Crystal record: Li2TlInI4 (P2/m)

Li2TlInI4 was built from Na2TlInBr4 (P2/m) by replacing Br by I, then replacing Na by Li.

How was it computed?
r2SCAN: meta-GGA DFT (our DFT code), gave the structure
HSE06: hybrid DFT (VASP), at the r2SCAN geometry
PBEsol: plane-wave DFT (our DFT code), relaxed for itself

Computing times, on virtual CPUs of a shared AMD EPYC server
Method | k-points | One run
r2SCAN (our DFT code) | 3×5×3 | 36 s on 1 CPU
PBEsol (our DFT code) | 3×5×3 | 27 s on 1 CPU
r2SCAN+rVV10 (our DFT code) | 3×5×3 | 19 s on 1 CPU
HSE06 (VASP) | 2×3×2 | not given
r2SCAN50 (our DFT code) | 2×3×2 | 97 s on 1 CPU
One run is the wall time to compute the 8-atom cell from scratch, at fixed geometry with those k-points, plus any analysis of its bands, orbitals and charges, which differs between methods.

Spin-orbit coupling is left out of the properties listed below, though the crystal holds I and Tl. The formation energy's elemental references include the I2 molecule.

Where are the atoms?
The crystal is monoclinic (P2/m). Its primitive cell in fractional coordinates:
a, b, c = 7.77, 4.49, 8.37 Å; α, β, γ = 90°, 108.03°, 90°
Li 0 0 0
Li 0.5 0.5 0
I 0.2652 0 0.7928
I 0.7348 0 0.2072
I 0.2371 0.5 0.2078
I 0.7629 0.5 0.7922
In 0.5 0 0.5
Tl 0 0.5 0.5

What does the calculation predict?
Band gap (eV): r2SCAN gives 1.99, HSE06 gives 2.30, PBEsol gives 1.39
Formation energy (eV/atom): r2SCAN gives −1.094, PBEsol gives −0.990
Volume per atom (Å³): r2SCAN gives 34.71, PBEsol gives 32.51
Mean static permittivity: PBEsol gives 20.9
Bulk modulus (GPa): PBEsol gives 20
Harmonic-mean hole mass (m_e): r2SCAN gives 0.50, PBEsol gives 0.43

In r2SCAN the gap is indirect; the valence edge is mainly I p and In s. r2SCAN50 typically makes a semiconductor's gap 2.2 eV too wide. The hybrid r2SCAN50 in our DFT code disagrees on the band gap, giving 4.27 eV.

What is known of its stability?
At 0 K, r2SCAN finds no imaginary vibration at the zone centre, though the machine-learned potential MACE-MPA-0 finds a vibration that is very soft or unstable.